Relaxed structures: RuRhTe4

Films of RuRhTe4 were cut with (001) or (010) faces. Each has the bulk's composition, and bare surfaces. The in-plane lattice was held at the bulk's, and all atoms relaxed.

The (001) surface of RuRhTe4 (P21/c), 12.8 Å film, relaxed in r2SCAN:
24
Lattice="6.4588 0 0 0 6.4738 0 0 0 24.2964" pbc="T T F"
Te 5.594 0.928 6.495
Te 4.134 4.169 6.47
Rh 6.402 3.245 7.462
Ru 3.304 6.442 7.452
Te 2.426 2.432 8.018
Te 0.836 5.662 7.983
Te 4.03 5.609 9.711
Te 5.601 2.371 9.755
Ru 3.229 3.201 10.523
Rh 6.435 6.425 10.53
Te 0.832 4.027 11.346
Te 2.411 0.805 11.368
Te 4.027 4.042 12.929
Te 5.607 0.79 12.95
Rh 0.003 3.188 13.767
Ru 3.21 6.438 13.773
Te 0.838 5.608 14.542
Te 2.409 2.372 14.585
Te 5.603 2.425 16.313
Te 4.013 5.669 16.278
Rh 0.037 0.008 16.834
Ru 3.135 3.205 16.844
Te 2.304 0.932 17.826
Te 0.845 4.165 17.802

The (001) surface of RuRhTe4 (P21/c), 12.8 Å film, relaxed in PBEsol:
24
Lattice="6.391 0 0 0 6.4061 0 0 0 24.2964" pbc="T T F"
Te 5.51 0.94 6.548
Te 4.099 4.142 6.523
Rh 6.339 3.221 7.511
Ru 3.264 6.393 7.5
Te 0.835 5.609 8.043
Te 2.393 2.408 8.076
Te 3.998 5.529 9.732
Te 5.533 2.323 9.767
Ru 3.191 3.155 10.539
Rh 6.375 6.346 10.545
Te 2.377 0.793 11.384
Te 0.83 3.983 11.364
Te 5.541 0.78 12.933
Te 3.994 3.996 12.913
Rh 6.387 3.143 13.752
Ru 3.18 6.358 13.758
Te 0.839 5.526 14.529
Te 2.373 2.326 14.565
Te 3.978 5.611 16.221
Te 5.536 2.406 16.253
Rh 0.033 0.018 16.785
Ru 3.107 3.19 16.796
Te 0.861 4.143 17.749
Te 2.272 0.939 17.774

The (010) surface of RuRhTe4 (P21/c), 12.8 Å film, relaxed in r2SCAN:
24
Lattice="6.4724 0.0034 0 -0.0046 6.4588 0 0 0 24.2962" pbc="T T F"
Te 4.093 2.32 6.481
Te 5.546 5.525 6.476
Rh 3.276 0.007 7.449
Ru 6.383 3.257 7.458
Te 0.801 0.815 7.964
Te 2.391 4.026 8.042
Te 4.077 0.875 9.736
Te 5.644 4.074 9.721
Rh 0.022 0.047 10.518
Ru 3.269 3.264 10.535
Te 0.86 2.454 11.358
Te 2.448 5.651 11.356
Te 4.097 2.456 12.938
Te 5.685 5.653 12.94
Rh 3.258 0.048 13.778
Ru 0.033 3.262 13.761
Te 0.841 0.873 14.56
Te 2.407 4.073 14.576
Te 4.038 0.817 16.333
Te 5.627 4.027 16.255
Rh 0.04 0.006 16.848
Ru 3.147 3.255 16.838
Te 0.857 2.318 17.816
Te 2.31 5.523 17.821

The (010) surface of RuRhTe4 (P21/c), 12.8 Å film, relaxed in PBEsol:
24
Lattice="6.4032 0 0 -0.0079 6.391 0 0 0 24.2962" pbc="T T F"
Te 4.071 2.272 6.531
Te 5.473 5.447 6.532
Ru 6.318 3.202 7.508
Rh 3.229 6.381 7.497
Te 0.799 0.802 8.03
Te 2.355 3.976 8.095
Te 4.044 0.888 9.748
Te 5.572 4.052 9.742
Rh 0.023 0.057 10.537
Ru 3.226 3.243 10.547
Te 0.856 2.431 11.377
Te 2.406 5.595 11.371
Te 4.057 2.431 12.919
Te 5.607 5.595 12.925
Ru 0.024 3.243 13.749
Rh 3.225 0.057 13.759
Te 0.843 0.888 14.549
Te 2.371 4.052 14.554
Te 5.557 3.976 16.201
Te 4 0.802 16.266
Ru 3.117 3.202 16.789
Rh 0.027 6.381 16.799
Te 0.869 2.272 17.766
Te 2.272 5.447 17.764
